Relaxed structures: Ga5AlAs2Sb4

One point defect at a time was put into Ga5AlAs2Sb4: Ga-on-Sb antisite (site 4 of 4); H interstitial. The perfect cell has 24 atoms. Its lattice was held, and the atoms relaxed.

Ga5AlAs2Sb4 (Pmm2), relaxed in r2SCAN+D4:
{"group": "Pmm2", "cell": {"a": 4.222, "b": 4.224, "c": 17.831}, "sites": [["Al", "1c", 0.5, 0, 0.008], ["As", "1a", 0, 0, 0.4089], ["As", "1d", 0.5, 0.5, 0.2589], ["Ga", "1b", 0, 0.5, 0.1835], ["Ga", "1b", 0, 0.5, 0.4843], ["Ga", "1b", 0, 0.5, 0.8322], ["Ga", "1c", 0.5, 0, 0.3339], ["Ga", "1c", 0.5, 0, 0.6581], ["Sb", "1a", 0, 0, 0.0962], ["Sb", "1a", 0, 0, 0.7452], ["Sb", "1d", 0.5, 0.5, 0.5713], ["Sb", "1d", 0.5, 0.5, 0.9195]]}

A neutral Ga-on-Sb antisite (site 4 of 4) in Ga5AlAs2Sb4 (Pmm2), 24-atom cell, relaxed in r2SCAN:
24
Lattice="-4.2395 4.2413 0 -4.2395 -4.2413 0 4.2395 0 17.9094" pbc="T T T"
Al -4.239 0.085 0.088
Al -4.239 4.156 0.088
Sb -6.359 0 1.684
Sb -2.12 0 1.684
Ga -2.127 -2.121 3.269
Ga -2.112 2.121 3.269
As -4.239 -2.121 4.628
As -4.239 2.121 4.623
Ga -4.239 0.004 5.972
Ga 0 -0.004 5.972
As -6.359 0 7.323
As -2.12 0 7.323
Ga -2.126 -2.121 8.672
Ga -2.114 2.121 8.672
Sb 0 -2.121 10.24
Sb 0 2.121 10.252
Ga -4.239 0.011 11.806
Ga 0 -0.011 11.806
Sb -2.12 0 13.392
Sb 2.12 0 13.392
Ga -2.251 -2.121 14.971
Ga -1.988 2.121 14.971
Sb 0 -2.121 16.435
Ga 0 2.121 16.473

A neutral Ga-on-Sb antisite (site 4 of 4) in Ga5AlAs2Sb4 (Pmm2), 24-atom cell, relaxed in PBEsol:
24
Lattice="-4.2289 4.2303 0 -4.2289 -4.2303 0 4.2289 0 17.8352" pbc="T T T"
Al -4.229 0.087 0.08
Al -4.229 4.143 0.08
Sb -6.343 0 1.675
Sb -2.114 0 1.675
Ga -2.121 -2.115 3.255
Ga -2.108 2.115 3.255
As -4.229 -2.115 4.608
As -4.229 2.115 4.603
Ga -4.229 0.004 5.947
Ga 0 -0.004 5.947
As -6.343 0 7.293
As -2.114 0 7.293
Ga -2.121 -2.115 8.635
Ga -2.108 2.115 8.635
Sb 0 -2.115 10.198
Sb 0 2.115 10.212
Ga -4.229 0.011 11.759
Ga 0 -0.011 11.759
Sb -2.114 0 13.341
Sb 2.114 0 13.341
Ga -2.248 -2.115 14.914
Ga -1.981 2.115 14.914
Sb 0 -2.115 16.363
Ga 0 2.115 16.403

A neutral Ga-on-Sb antisite (site 4 of 4) in Ga5AlAs2Sb4 (Pmm2), 24-atom cell, relaxed in r2SCAN+D4:
24
Lattice="-4.2219 4.2242 0 -4.2219 -4.2242 0 4.2219 0 17.8315" pbc="T T T"
Al -4.222 0.088 0.086
Al -4.222 4.137 0.086
Sb -6.333 0 1.678
Sb -2.111 0 1.678
Ga -2.118 -2.112 3.257
Ga -2.104 2.112 3.257
As -4.222 -2.112 4.61
As -4.222 2.112 4.605
Ga -4.222 0.004 5.946
Ga 0 -0.004 5.946
As -6.333 0 7.29
As -2.111 0 7.29
Ga -2.117 -2.112 8.632
Ga -2.105 2.112 8.632
Sb 0 -2.112 10.193
Sb 0 2.112 10.206
Ga -4.222 0.011 11.753
Ga 0 -0.011 11.753
Sb -2.111 0 13.334
Sb 2.111 0 13.334
Ga -2.244 -2.112 14.907
Ga -1.978 2.112 14.907
Sb 0 -2.112 16.364
Ga 0 2.112 16.401

A neutral H interstitial in Ga5AlAs2Sb4 (Pmm2), 24-atom cell, relaxed in r2SCAN:
25
Lattice="-4.2395 4.2413 0 -4.2395 -4.2413 0 4.2395 0 17.9094" pbc="T T T"
Al -4.25 -4.202 0.102
Al -4.25 -0.039 0.102
Sb -6.374 0.04 1.673
Sb -2.135 -0.04 1.673
Ga -2.458 2.121 3.096
Ga -2.041 -2.121 3.276
H -5.255 -2.121 4.064
As -4.272 2.121 4.689
As -3.839 -2.121 4.908
Ga -4.129 0.046 6.09
Ga 0.11 -0.046 6.09
As -6.252 -0.032 7.404
As -2.012 0.032 7.404
Ga -2.06 -2.121 8.701
Ga -2.016 2.121 8.766
Sb 0.061 -2.121 10.253
Sb 0.093 2.121 10.301
Ga -4.195 0.018 11.814
Ga 0.045 -0.018 11.814
Sb -2.08 0.012 13.36
Sb 2.159 -0.012 13.36
Ga -2.134 -2.121 14.877
Ga -2.083 2.121 14.919
Sb -0.009 -2.121 16.411
Sb 0.024 2.121 16.491

A neutral H interstitial in Ga5AlAs2Sb4 (Pmm2), 24-atom cell, relaxed in PBEsol:
25
Lattice="-4.2289 4.2303 0 -4.2289 -4.2303 0 4.2289 0 17.8352" pbc="T T T"
Al -4.234 -4.186 0.097
Al -4.234 -0.044 0.097
Sb -6.353 0.045 1.664
Sb -2.124 -0.045 1.664
Ga -2.481 2.115 3.065
Ga -2.037 -2.115 3.264
H -5.247 -2.115 4.039
As -4.27 2.115 4.684
As -3.843 -2.115 4.889
Ga -4.122 0.048 6.074
Ga 0.107 -0.048 6.074
As -6.239 -0.029 7.38
As -2.01 0.029 7.38
Ga -2.052 -2.115 8.666
Ga -2.002 2.115 8.734
Sb 0.065 -2.115 10.207
Sb 0.101 2.115 10.264
Ga -4.181 0.021 11.765
Ga 0.048 -0.021 11.765
Sb -2.072 0.013 13.303
Sb 2.157 -0.013 13.303
Ga -2.132 -2.115 14.81
Ga -2.068 2.115 14.857
Sb -0.007 -2.115 16.331
Sb 0.028 2.115 16.426

A neutral H interstitial in Ga5AlAs2Sb4 (Pmm2), 24-atom cell, relaxed in r2SCAN+D4:
25
Lattice="-4.2219 4.2242 0 -4.2219 -4.2242 0 4.2219 0 17.8315" pbc="T T T"
Al -4.229 -4.185 0.102
Al -4.229 -0.039 0.102
Sb -6.344 0.039 1.669
Sb -2.122 -0.039 1.669
Ga -2.45 2.112 3.087
Ga -2.035 -2.112 3.263
H -5.243 -2.112 4.058
As -4.258 2.112 4.673
As -3.822 -2.112 4.89
Ga -4.114 0.047 6.064
Ga 0.108 -0.047 6.064
As -6.227 -0.034 7.371
As -2.005 0.034 7.371
Ga -2.053 -2.112 8.656
Ga -2.007 2.112 8.727
Sb 0.059 -2.112 10.204
Sb 0.095 2.112 10.253
Ga -4.177 0.018 11.76
Ga 0.045 -0.018 11.76
Sb -2.071 0.012 13.299
Sb 2.151 -0.012 13.299
Ga -2.126 -2.112 14.811
Ga -2.073 2.112 14.852
Sb -0.008 -2.112 16.338
Sb 0.024 2.112 16.419
